Relaxed structures: VPd5As

One point defect at a time was put into VPd5As: As vacancy; Pd vacancy (12-fold site). The perfect cell has 28 atoms. Its lattice was held, and the atoms relaxed.

VPd5As (P4/mmm), spin-polarized, relaxed in r2SCAN+rVV10:
{"group": "P4/mmm", "cell": {"a": 3.933, "c": 6.929}, "sites": [["As", "1d", 0.5, 0.5, 0.5], ["Pd", "1c", 0.5, 0.5, 0], ["Pd", "4i", 0, 0.5, 0.279], ["V", "1a", 0, 0, 0]]}

A neutral As vacancy in VPd5As (P4/mmm), 28-atom cell, spin-polarized, relaxed in r2SCAN:
{"group": "I4/mmm", "cell": {"a": 7.898, "c": 13.917}, "sites": [["As", "2a", 0, 0, 0], ["As", "4c", 0, 0.5, 0], ["Pd", "4d", 0, 0.5, 0.25], ["Pd", "4e", 0, 0, 0.2511], ["Pd", "16n", 0, 0.2463, 0.3897], ["Pd", "16n", 0, 0.2502, 0.1104], ["V", "8f", 0.25, 0.25, 0.25]]}

A neutral As vacancy in VPd5As (P4/mmm), 28-atom cell, spin-polarized, relaxed in PBEsol:
{"group": "I4/mmm", "cell": {"a": 7.821, "c": 13.818}, "sites": [["As", "2a", 0, 0, 0], ["As", "4c", 0, 0.5, 0], ["Pd", "4d", 0, 0.5, 0.25], ["Pd", "4e", 0, 0, 0.2513], ["Pd", "16n", 0, 0.2468, 0.3885], ["Pd", "16n", 0, 0.2503, 0.1119], ["V", "8f", 0.25, 0.25, 0.25]]}

A neutral As vacancy in VPd5As (P4/mmm), 28-atom cell, spin-polarized, relaxed in r2SCAN+rVV10:
{"group": "I4/mmm", "cell": {"a": 7.865, "c": 13.858}, "sites": [["As", "2a", 0, 0, 0], ["As", "4c", 0, 0.5, 0], ["Pd", "4d", 0, 0.5, 0.25], ["Pd", "4e", 0, 0, 0.2511], ["Pd", "16n", 0, 0.2459, 0.3903], ["Pd", "16n", 0, 0.2502, 0.1105], ["V", "8f", 0.25, 0.25, 0.25]]}

A neutral Pd vacancy (12-fold site) in VPd5As (P4/mmm), 28-atom cell, spin-polarized, relaxed in r2SCAN:
{"group": "I4/mmm", "cell": {"a": 7.898, "c": 13.917}, "sites": [["As", "4d", 0, 0.5, 0.25], ["As", "4e", 0, 0, 0.2479], ["Pd", "2b", 0, 0, 0.5], ["Pd", "4c", 0, 0.5, 0], ["Pd", "16n", 0, 0.2473, 0.1351], ["Pd", "16n", 0, 0.2508, 0.3602], ["V", "8h", 0.2485, 0.2485, 0]]}

A neutral Pd vacancy (12-fold site) in VPd5As (P4/mmm), 28-atom cell, spin-polarized, relaxed in PBEsol:
{"group": "I4/mmm", "cell": {"a": 7.821, "c": 13.818}, "sites": [["As", "4d", 0, 0.5, 0.25], ["As", "4e", 0, 0, 0.253], ["Pd", "2a", 0, 0, 0], ["Pd", "4c", 0, 0.5, 0], ["Pd", "16n", 0, 0.2468, 0.3673], ["Pd", "16n", 0, 0.2507, 0.1393], ["V", "8h", 0.2494, 0.2494, 0]]}

A neutral Pd vacancy (12-fold site) in VPd5As (P4/mmm), 28-atom cell, spin-polarized, relaxed in r2SCAN+rVV10:
{"group": "I4/mmm", "cell": {"a": 7.865, "c": 13.858}, "sites": [["As", "4d", 0, 0.5, 0.25], ["As", "4e", 0, 0, 0.252], ["Pd", "2a", 0, 0, 0], ["Pd", "4c", 0, 0.5, 0], ["Pd", "16n", 0, 0.2471, 0.365], ["Pd", "16n", 0, 0.2508, 0.1398], ["V", "8h", 0.2483, 0.2483, 0.5]]}
